Relaxed structures: PtBiSb

Biaxial strain was applied to PtBiSb in the (0001) plane. Positive strain is tensile. Indices refer to the conventional cell of the ordered crystal (R3). On the cubic axes of the simpler crystal in which Sb and Bi aren't told apart, (0001) is of the type {111}. The atoms and the rest of the lattice relaxed, so that the only stress is the imposed one.

PtBiSb (R3), relaxed in PBE (SIESTA):
{"group": "R3", "cell": {"a": 9.522, "c": 11.685}, "sites": [["Bi", "3a", 0, 0, 0.6263], ["Bi", "9b", 0.0836, 0.6709, 0.5421], ["Pt", "3a", 0, 0, 0.0076], ["Pt", "9b", 0.0088, 0.4942, 0.9988], ["Sb", "3a", 0, 0, 0.3715], ["Sb", "9b", 0.0028, 0.2495, 0.1239]]}

PtBiSb (R3), -0.5% biaxial strain in the (0001) plane, relaxed in r2SCAN (VASP):
{"group": "R3", "cell": {"a": 9.335, "c": 11.576}, "sites": [["Bi", "3a", 0, 0, 0.6254], ["Bi", "9b", 0.0837, 0.6707, 0.5415], ["Pt", "3a", 0, 0, 0.0076], ["Pt", "9b", 0.0089, 0.4942, 0.9986], ["Sb", "3a", 0, 0, 0.3731], ["Sb", "9b", 0.0024, 0.2489, 0.1246]]}

PtBiSb (R3), -0.5% biaxial strain in the (0001) plane, relaxed in PBEsol (VASP):
{"group": "R3", "cell": {"a": 9.269, "c": 11.502}, "sites": [["Bi", "3a", 0, 0, 0.6264], ["Bi", "9b", 0.0846, 0.6723, 0.5417], ["Pt", "3a", 0, 0, 0.0073], ["Pt", "9b", 0.0086, 0.4942, 0.9986], ["Sb", "3a", 0, 0, 0.3722], ["Sb", "9b", 0.0039, 0.2496, 0.1244]]}

PtBiSb (R3), -0.5% biaxial strain in the (0001) plane, relaxed in PBE (SIESTA):
{"group": "R3", "cell": {"a": 9.474, "c": 11.749}, "sites": [["Bi", "3a", 0, 0, 0.6257], ["Bi", "9b", 0.0844, 0.6715, 0.5417], ["Pt", "3a", 0, 0, 0.0077], ["Pt", "9b", 0.0087, 0.4941, 0.9987], ["Sb", "3a", 0, 0, 0.3721], ["Sb", "9b", 0.0035, 0.2496, 0.1244]]}

PtBiSb (R3), -1% biaxial strain in the (0001) plane, relaxed in r2SCAN (VASP):
{"group": "R3", "cell": {"a": 9.288, "c": 11.635}, "sites": [["Bi", "3a", 0, 0, 0.6247], ["Bi", "9b", 0.0844, 0.6713, 0.5411], ["Pt", "3a", 0, 0, 0.0076], ["Pt", "9b", 0.0088, 0.4941, 0.9986], ["Sb", "3a", 0, 0, 0.3736], ["Sb", "9b", 0.003, 0.2491, 0.1251]]}

PtBiSb (R3), -1% biaxial strain in the (0001) plane, relaxed in PBEsol (VASP):
{"group": "R3", "cell": {"a": 9.222, "c": 11.566}, "sites": [["Bi", "3a", 0, 0, 0.6257], ["Bi", "9b", 0.0853, 0.6729, 0.5412], ["Pt", "3a", 0, 0, 0.0073], ["Pt", "9b", 0.0085, 0.494, 0.9986], ["Sb", "3a", 0, 0, 0.3729], ["Sb", "9b", 0.0045, 0.2497, 0.1249]]}

PtBiSb (R3), -1% biaxial strain in the (0001) plane, relaxed in PBE (SIESTA):
{"group": "R3", "cell": {"a": 9.427, "c": 11.811}, "sites": [["Bi", "3a", 0, 0, 0.625], ["Bi", "9b", 0.0851, 0.6722, 0.5413], ["Pt", "3a", 0, 0, 0.0077], ["Pt", "9b", 0.0085, 0.4939, 0.9986], ["Sb", "3a", 0, 0, 0.3728], ["Sb", "9b", 0.004, 0.2496, 0.1249]]}

PtBiSb (R3), -1.5% biaxial strain in the (0001) plane, relaxed in r2SCAN (VASP):
{"group": "R3", "cell": {"a": 9.241, "c": 11.692}, "sites": [["Bi", "3a", 0, 0, 0.6242], ["Bi", "9b", 0.085, 0.6719, 0.5407], ["Pt", "3a", 0, 0, 0.0077], ["Pt", "9b", 0.0087, 0.4939, 0.9985], ["Sb", "3a", 0, 0, 0.3742], ["Sb", "9b", 0.0037, 0.2492, 0.1254]]}

PtBiSb (R3), -1.5% biaxial strain in the (0001) plane, relaxed in PBEsol (VASP):
{"group": "R3", "cell": {"a": 9.176, "c": 11.627}, "sites": [["Bi", "3a", 0, 0, 0.6251], ["Bi", "9b", 0.0859, 0.6735, 0.5408], ["Pt", "3a", 0, 0, 0.0074], ["Pt", "9b", 0.0084, 0.4938, 0.9985], ["Sb", "3a", 0, 0, 0.3736], ["Sb", "9b", 0.0052, 0.2498, 0.1253]]}

PtBiSb (R3), -1.5% biaxial strain in the (0001) plane, relaxed in PBE (SIESTA):
{"group": "R3", "cell": {"a": 9.379, "c": 11.872}, "sites": [["Bi", "3a", 0, 0, 0.6245], ["Bi", "9b", 0.0857, 0.6728, 0.5409], ["Pt", "3a", 0, 0, 0.0077], ["Pt", "9b", 0.0084, 0.4937, 0.9986], ["Sb", "3a", 0, 0, 0.3735], ["Sb", "9b", 0.0046, 0.2497, 0.1253]]}

PtBiSb (R3), -1.5% biaxial strain in the (0001) plane, other dimensions held, relaxed in r2SCAN (VASP):
{"group": "R3", "cell": {"a": 9.241, "c": 11.516}, "sites": [["Bi", "3a", 0, 0, 0.6252], ["Bi", "9b", 0.0842, 0.6711, 0.5413], ["Pt", "3a", 0, 0, 0.0074], ["Pt", "9b", 0.0085, 0.4942, 0.9986], ["Sb", "3a", 0, 0, 0.3733], ["Sb", "9b", 0.003, 0.2492, 0.1248]]}

PtBiSb (R3), -1.5% biaxial strain in the (0001) plane, other dimensions held, relaxed in PBEsol (VASP):
{"group": "R3", "cell": {"a": 9.176, "c": 11.436}, "sites": [["Bi", "3a", 0, 0, 0.6262], ["Bi", "9b", 0.0849, 0.6725, 0.5415], ["Pt", "3a", 0, 0, 0.0071], ["Pt", "9b", 0.0082, 0.4942, 0.9987], ["Sb", "3a", 0, 0, 0.3725], ["Sb", "9b", 0.0043, 0.2499, 0.1246]]}

PtBiSb (R3), -1.5% biaxial strain in the (0001) plane, other dimensions held, relaxed in PBE (SIESTA):
{"group": "R3", "cell": {"a": 9.379, "c": 11.684}, "sites": [["Bi", "3a", 0, 0, 0.6256], ["Bi", "9b", 0.0848, 0.672, 0.5415], ["Pt", "3a", 0, 0, 0.0074], ["Pt", "9b", 0.0082, 0.4941, 0.9987], ["Sb", "3a", 0, 0, 0.3724], ["Sb", "9b", 0.0039, 0.2498, 0.1246]]}
